Relaxed structures: ZrIrCuAl

In ZrIrCuAl, every Cu atom was replaced by Li, Co, Ag or Au. Each began in the structure of ZrIrCuAl, and the atoms and the lattice relaxed within its symmetry.

ZrIrCuAl (F-43m), relaxed in PBEsol (our DFT code):
{"group": "F-43m", "cell": {"a": 6.258}, "sites": [["Al", "4b", 0, 0, 0.5], ["Cu", "4d", 0.25, 0.25, 0.75], ["Ir", "4c", 0.25, 0.25, 0.25], ["Zr", "4a", 0, 0, 0]]}

ZrIrCuAl (F-43m), relaxed in mBEEF (VASP):
{"group": "F-43m", "cell": {"a": 6.25}, "sites": [["Al", "4b", 0, 0, 0.5], ["Cu", "4d", 0.25, 0.25, 0.75], ["Ir", "4c", 0.25, 0.25, 0.25], ["Zr", "4a", 0, 0, 0]]}

ZrIrCuAl (F-43m), relaxed in HSE06 (our DFT code):
{"group": "F-43m", "cell": {"a": 6.287}, "sites": [["Al", "4b", 0, 0, 0.5], ["Cu", "4d", 0.25, 0.25, 0.75], ["Ir", "4c", 0.25, 0.25, 0.25], ["Zr", "4a", 0, 0, 0]]}

ZrIrCuAl (F-43m), relaxed in HSE12s (our DFT code):
{"group": "F-43m", "cell": {"a": 6.283}, "sites": [["Al", "4b", 0, 0, 0.5], ["Cu", "4d", 0.25, 0.25, 0.75], ["Ir", "4c", 0.25, 0.25, 0.25], ["Zr", "4a", 0, 0, 0]]}

ZrIrLiAl (F-43m), relaxed in LDA (VASP):
{"group": "F-43m", "cell": {"a": 6.227}, "sites": [["Al", "4b", 0, 0, 0.5], ["Ir", "4c", 0.25, 0.25, 0.25], ["Li", "4d", 0.25, 0.25, 0.75], ["Zr", "4a", 0, 0, 0]]}

ZrIrLiAl (F-43m), relaxed in mBEEF (VASP):
{"group": "F-43m", "cell": {"a": 6.25}, "sites": [["Al", "4b", 0, 0, 0.5], ["Ir", "4c", 0.25, 0.25, 0.25], ["Li", "4d", 0.25, 0.25, 0.75], ["Zr", "4a", 0, 0, 0]]}

ZrIrLiAl (F-43m), relaxed in r2SCAN (our DFT code):
{"group": "F-43m", "cell": {"a": 6.299}, "sites": [["Al", "4b", 0, 0, 0.5], ["Ir", "4c", 0.25, 0.25, 0.25], ["Li", "4d", 0.25, 0.25, 0.75], ["Zr", "4a", 0, 0, 0]]}

ZrIrLiAl (F-43m), relaxed in HSE06 (our DFT code):
{"group": "F-43m", "cell": {"a": 6.28}, "sites": [["Al", "4b", 0, 0, 0.5], ["Ir", "4c", 0.25, 0.25, 0.25], ["Li", "4d", 0.25, 0.25, 0.75], ["Zr", "4a", 0, 0, 0]]}

ZrIrLiAl (F-43m), relaxed in HSE12s (our DFT code):
{"group": "F-43m", "cell": {"a": 6.273}, "sites": [["Al", "4b", 0, 0, 0.5], ["Ir", "4c", 0.25, 0.25, 0.25], ["Li", "4d", 0.25, 0.25, 0.75], ["Zr", "4a", 0, 0, 0]]}

ZrIrCoAl (F-43m), spin-polarized, relaxed in PBEsol (our DFT code):
{"group": "F-43m", "cell": {"a": 6.178}, "sites": [["Al", "4b", 0, 0, 0.5], ["Co", "4d", 0.25, 0.25, 0.75], ["Ir", "4c", 0.25, 0.25, 0.25], ["Zr", "4a", 0, 0, 0]]}

ZrIrCoAl (F-43m), spin-polarized, relaxed in LDA (VASP):
{"group": "F-43m", "cell": {"a": 6.136}, "sites": [["Al", "4b", 0, 0, 0.5], ["Co", "4d", 0.25, 0.25, 0.75], ["Ir", "4c", 0.25, 0.25, 0.25], ["Zr", "4a", 0, 0, 0]]}

ZrIrCoAl (F-43m), spin-polarized, relaxed in mBEEF (VASP):
{"group": "F-43m", "cell": {"a": 6.197}, "sites": [["Al", "4b", 0, 0, 0.5], ["Co", "4d", 0.25, 0.25, 0.75], ["Ir", "4c", 0.25, 0.25, 0.25], ["Zr", "4a", 0, 0, 0]]}

ZrIrCoAl (F-43m), spin-polarized, relaxed in HSE06 (our DFT code):
{"group": "F-43m", "cell": {"a": 6.242}, "sites": [["Al", "4b", 0, 0, 0.5], ["Co", "4d", 0.25, 0.25, 0.75], ["Ir", "4c", 0.25, 0.25, 0.25], ["Zr", "4a", 0, 0, 0]]}

ZrIrCoAl (F-43m), spin-polarized, relaxed in HSE12s (our DFT code):
{"group": "F-43m", "cell": {"a": 6.254}, "sites": [["Al", "4b", 0, 0, 0.5], ["Co", "4d", 0.25, 0.25, 0.75], ["Ir", "4c", 0.25, 0.25, 0.25], ["Zr", "4a", 0, 0, 0]]}

ZrIrAgAl (F-43m), relaxed in LDA (VASP):
{"group": "F-43m", "cell": {"a": 6.38}, "sites": [["Ag", "4d", 0.25, 0.25, 0.75], ["Al", "4b", 0, 0, 0.5], ["Ir", "4c", 0.25, 0.25, 0.25], ["Zr", "4a", 0, 0, 0]]}

ZrIrAgAl (F-43m), relaxed in mBEEF (VASP):
{"group": "F-43m", "cell": {"a": 6.416}, "sites": [["Ag", "4d", 0.25, 0.25, 0.75], ["Al", "4b", 0, 0, 0.5], ["Ir", "4c", 0.25, 0.25, 0.25], ["Zr", "4a", 0, 0, 0]]}

ZrIrAgAl (F-43m), relaxed in r2SCAN (our DFT code):
{"group": "F-43m", "cell": {"a": 6.456}, "sites": [["Ag", "4d", 0.25, 0.25, 0.75], ["Al", "4b", 0, 0, 0.5], ["Ir", "4c", 0.25, 0.25, 0.25], ["Zr", "4a", 0, 0, 0]]}

ZrIrAgAl (F-43m), relaxed in HSE06 (our DFT code):
{"group": "F-43m", "cell": {"a": 6.447}, "sites": [["Ag", "4d", 0.25, 0.25, 0.75], ["Al", "4b", 0, 0, 0.5], ["Ir", "4c", 0.25, 0.25, 0.25], ["Zr", "4a", 0, 0, 0]]}

ZrIrAgAl (F-43m), relaxed in HSE12s (our DFT code):
{"group": "F-43m", "cell": {"a": 6.442}, "sites": [["Ag", "4d", 0.25, 0.25, 0.75], ["Al", "4b", 0, 0, 0.5], ["Ir", "4c", 0.25, 0.25, 0.25], ["Zr", "4a", 0, 0, 0]]}

ZrIrAuAl (F-43m), unstable to distortion according to a learned potential, relaxed in LDA (VASP):
{"group": "F-43m", "cell": {"a": 6.411}, "sites": [["Al", "4b", 0, 0, 0.5], ["Au", "4d", 0.25, 0.25, 0.75], ["Ir", "4c", 0.25, 0.25, 0.25], ["Zr", "4a", 0, 0, 0]]}

ZrIrAuAl (F-43m), unstable to distortion according to a learned potential, relaxed in mBEEF (VASP):
{"group": "F-43m", "cell": {"a": 6.426}, "sites": [["Al", "4b", 0, 0, 0.5], ["Au", "4d", 0.25, 0.25, 0.75], ["Ir", "4c", 0.25, 0.25, 0.25], ["Zr", "4a", 0, 0, 0]]}

ZrIrAuAl (F-43m), unstable to distortion according to a learned potential, relaxed in r2SCAN (our DFT code):
{"group": "F-43m", "cell": {"a": 6.479}, "sites": [["Al", "4b", 0, 0, 0.5], ["Au", "4d", 0.25, 0.25, 0.75], ["Ir", "4c", 0.25, 0.25, 0.25], ["Zr", "4a", 0, 0, 0]]}

ZrIrAuAl (F-43m), unstable to distortion according to a learned potential, relaxed in HSE06 (our DFT code):
{"group": "F-43m", "cell": {"a": 6.466}, "sites": [["Al", "4b", 0, 0, 0.5], ["Au", "4d", 0.25, 0.25, 0.75], ["Ir", "4c", 0.25, 0.25, 0.25], ["Zr", "4a", 0, 0, 0]]}

ZrIrAuAl (F-43m), unstable to distortion according to a learned potential, relaxed in HSE12s (our DFT code):
{"group": "F-43m", "cell": {"a": 6.46}, "sites": [["Al", "4b", 0, 0, 0.5], ["Au", "4d", 0.25, 0.25, 0.75], ["Ir", "4c", 0.25, 0.25, 0.25], ["Zr", "4a", 0, 0, 0]]}

ZrIrLiAl (F-43m), held on the lattice of ZrIrCuAl, relaxed in PBEsol (our DFT code):
{"group": "F-43m", "cell": {"a": 6.258}, "sites": [["Al", "4b", 0, 0, 0.5], ["Ir", "4c", 0.25, 0.25, 0.25], ["Li", "4d", 0.25, 0.25, 0.75], ["Zr", "4a", 0, 0, 0]]}

ZrIrLiAl (F-43m), held on the lattice of ZrIrCuAl, relaxed in LDA (VASP):
{"group": "F-43m", "cell": {"a": 6.221}, "sites": [["Al", "4b", 0, 0, 0.5], ["Ir", "4c", 0.25, 0.25, 0.25], ["Li", "4d", 0.25, 0.25, 0.75], ["Zr", "4a", 0, 0, 0]]}

ZrIrLiAl (F-43m), held on the lattice of ZrIrCuAl, relaxed in mBEEF (VASP):
{"group": "F-43m", "cell": {"a": 6.25}, "sites": [["Al", "4b", 0, 0, 0.5], ["Ir", "4c", 0.25, 0.25, 0.25], ["Li", "4d", 0.25, 0.25, 0.75], ["Zr", "4a", 0, 0, 0]]}

ZrIrLiAl (F-43m), held on the lattice of ZrIrCuAl, relaxed in r2SCAN (our DFT code):
{"group": "F-43m", "cell": {"a": 6.289}, "sites": [["Al", "4b", 0, 0, 0.5], ["Ir", "4c", 0.25, 0.25, 0.25], ["Li", "4d", 0.25, 0.25, 0.75], ["Zr", "4a", 0, 0, 0]]}

ZrIrLiAl (F-43m), held on the lattice of ZrIrCuAl, relaxed in HSE06 (our DFT code):
{"group": "F-43m", "cell": {"a": 6.287}, "sites": [["Al", "4b", 0, 0, 0.5], ["Ir", "4c", 0.25, 0.25, 0.25], ["Li", "4d", 0.25, 0.25, 0.75], ["Zr", "4a", 0, 0, 0]]}

ZrIrLiAl (F-43m), held on the lattice of ZrIrCuAl, relaxed in HSE12s (our DFT code):
{"group": "F-43m", "cell": {"a": 6.283}, "sites": [["Al", "4b", 0, 0, 0.5], ["Ir", "4c", 0.25, 0.25, 0.25], ["Li", "4d", 0.25, 0.25, 0.75], ["Zr", "4a", 0, 0, 0]]}
